Relaxed structures: In2ZnN

In In2ZnN, every In atom was replaced by Al, Ti, Ga or Y. Each began in the structure of In2ZnN, and the atoms and the lattice relaxed within its symmetry.

Al2ZnN (Cmcm), relaxed in PBEsol (VASP):
{"group": "Cmcm", "cell": {"a": 2.936, "b": 15.241, "c": 4.284}, "sites": [["Al", "4c", 0, 0.1076, 0.75], ["Al", "4c", 0, 0.2947, 0.75], ["N", "4c", 0, 0.2922, 0.25], ["Zn", "4c", 0, 0.4585, 0.75]]}

Ti2ZnN (Cmcm), relaxed in r2SCAN (VASP):
{"group": "Cmcm", "cell": {"a": 2.998, "b": 16.249, "c": 4.149}, "sites": [["N", "4c", 0, 0.3003, 0.25], ["Ti", "4c", 0, 0.1119, 0.75], ["Ti", "4c", 0, 0.2889, 0.75], ["Zn", "4c", 0, 0.4597, 0.75]]}

Ti2ZnN (Cmcm), relaxed in PBEsol (VASP):
{"group": "Cmcm", "cell": {"a": 2.973, "b": 16.093, "c": 4.13}, "sites": [["N", "4c", 0, 0.3007, 0.25], ["Ti", "4c", 0, 0.1117, 0.75], ["Ti", "4c", 0, 0.2883, 0.75], ["Zn", "4c", 0, 0.4589, 0.75]]}

Ga2ZnN (Cmcm), unstable to distortion according to a learned potential, relaxed in PBEsol (VASP):
{"group": "Cmcm", "cell": {"a": 3.021, "b": 15.188, "c": 4.625}, "sites": [["Ga", "4c", 0, 0.1042, 0.75], ["Ga", "4c", 0, 0.2962, 0.75], ["N", "4c", 0, 0.2938, 0.25], ["Zn", "4c", 0, 0.4591, 0.75]]}

Y2ZnN (Cmcm), relaxed in PBEsol (VASP):
{"group": "Cmcm", "cell": {"a": 3.414, "b": 17.961, "c": 4.753}, "sites": [["N", "4c", 0, 0.3015, 0.25], ["Y", "4c", 0, 0.1032, 0.75], ["Y", "4c", 0, 0.2911, 0.75], ["Zn", "4c", 0, 0.4603, 0.75]]}

Y2ZnN (Cmcm), held on the lattice of In2ZnN, relaxed in r2SCAN (VASP):
{"group": "Cmcm", "cell": {"a": 3.352, "b": 16.577, "c": 4.87}, "sites": [["N", "4c", 0, 0.3023, 0.25], ["Y", "4c", 0, 0.0971, 0.75], ["Y", "4c", 0, 0.2925, 0.75], ["Zn", "4c", 0, 0.4588, 0.75]]}

Y2ZnN (Cmcm), held on the lattice of In2ZnN, relaxed in PBEsol (VASP):
{"group": "Cmcm", "cell": {"a": 3.342, "b": 16.615, "c": 4.8}, "sites": [["N", "4c", 0, 0.3031, 0.25], ["Y", "4c", 0, 0.0979, 0.75], ["Y", "4c", 0, 0.2923, 0.75], ["Zn", "4c", 0, 0.4591, 0.75]]}
